Relaxed structures: Ga5As3Sb2

Films of Ga5As3Sb2 with (010) faces were cut to different thicknesses. Each has the bulk's composition, and bare surfaces. Indices refer to the conventional cell of the ordered crystal (Cm). On the cubic axes of the simpler crystal in which As and Sb aren't told apart, (010) is of the type {110}. The in-plane lattice was held at the bulk's, and all atoms relaxed.

Ga5As3Sb2 (Cm), relaxed in PBE (GPAW):
{"group": "Cm", "cell": {"a": 13.924, "b": 4.209, "c": 10.303, "beta": 119.52}, "sites": [["As", "2a", 0.0012, 0, 0.2499], ["As", "2a", 0.2059, 0, 0.0617], ["As", "2a", 0.2949, 0.5, 0.4389], ["Ga", "2a", 0.0105, 0, 0.0129], ["Ga", "2a", 0.0995, 0.5, 0.3888], ["Ga", "2a", 0.1985, 0, 0.8146], ["Ga", "2a", 0.3041, 0.5, 0.2008], ["Ga", "2a", 0.3871, 0, 0.5832], ["Sb", "2a", 0.0968, 0.5, 0.6472], ["Sb", "2a", 0.4016, 0, 0.852]]}

The (010) surface of Ga5As3Sb2 (Cm), 4.2 Å film, relaxed in PBE (GPAW):
20
Lattice="12.5954 0 0 -2.8149 9.9106 0 0 0 15.1046" pbc="T T F"
Sb 9.956 5.333 6.007
Sb -1.132 9.404 6.014
As 8.535 1.332 6.366
As 3.064 3.467 6.368
As 4.382 7.342 6.429
Ga -0.844 6.978 7.101
Ga 10.241 2.943 7.179
Ga 3.321 1.18 7.289
Ga 6.031 8.974 7.331
Ga 4.644 5.077 7.408
Ga 12.349 0.122 7.697
Ga 1.141 4.019 7.773
Ga 8.211 6.136 7.815
Ga 2.535 7.898 7.926
Ga 6.861 2.023 8.004
As -0.509 2.387 8.676
As 0.83 6.287 8.739
As 7.954 8.422 8.737
Sb 5.066 0.378 9.097
Sb 6.574 4.449 9.09

The (010) surface of Ga5As3Sb2 (Cm), 6.3 Å film, relaxed in PBE (GPAW):
30
Lattice="12.5954 0 0 -2.8149 9.9106 0 0 0 17.2092" pbc="T T F"
Sb 9.791 5.395 6.15
Sb -1.5 9.458 6.151
As 8.472 1.37 6.318
As 2.664 3.605 6.327
As 4.161 7.463 6.34
Ga 3.225 1.259 6.863
Ga 10.321 2.898 6.926
Ga 4.566 5.086 6.909
Ga -0.813 6.991 6.89
Ga 6.082 8.922 6.965
Sb 5.111 0.467 8.605
Ga 7.458 1.804 8.605
As -0.502 2.383 8.605
Ga 1.569 3.908 8.605
Sb 6.522 4.369 8.605
Ga 8.712 5.938 8.605
As 0.901 6.36 8.605
Ga 3.039 7.766 8.605
As 7.888 8.351 8.605
Ga -2.641 9.85 8.605
Ga 6.082 8.922 10.244
Ga 3.225 1.259 10.346
Ga 10.321 2.898 10.283
Ga 4.566 5.086 10.3
Ga -0.813 6.991 10.319
As 8.472 1.37 10.891
As 2.664 3.605 10.883
As 4.161 7.463 10.869
Sb 9.791 5.395 11.059
Sb -1.5 9.458 11.058

The (010) surface of Ga5As3Sb2 (Cm), 8.4 Å film, relaxed in PBE (GPAW):
40
Lattice="12.5954 0 0 -2.8149 9.9106 0 0 0 19.3139" pbc="T T F"
Sb 9.819 5.4 6.115
Sb -1.49 9.434 6.123
As 8.484 1.395 6.305
As 2.641 3.588 6.312
As 4.15 7.47 6.31
Ga 3.175 1.257 6.937
Ga 4.497 5.106 6.963
Ga -0.855 6.996 7.023
Ga 10.271 2.937 7.056
Ga 6.001 8.966 7.065
Ga 8.555 6.024 8.426
Ga 7.309 1.879 8.465
Ga 1.499 3.897 8.532
Ga 2.941 7.777 8.49
Ga -2.76 9.89 8.467
Sb 5.049 0.462 8.638
Sb 6.428 4.415 8.625
As -0.568 2.411 8.716
As 0.868 6.345 8.697
As 7.789 8.411 8.677
As 8.573 1.39 10.617
As 2.899 3.456 10.637
As 4.323 7.366 10.597
Sb 9.939 5.417 10.676
Sb -1.277 9.37 10.689
Ga 10.646 2.822 10.824
Ga 4.946 4.935 10.846
Ga -0.397 6.835 10.849
Ga 6.39 8.853 10.782
Ga 3.664 1.069 10.888
Ga 1.111 4.01 12.249
Ga 6.85 2.041 12.291
Ga 2.566 7.892 12.258
Ga 12.202 0.15 12.351
Ga 8.065 6.212 12.377
As 11.855 2.515 13.004
As 0.779 6.35 13.009
As 7.531 8.544 13.002
Sb 4.929 0.445 13.199
Sb 6.215 4.479 13.191
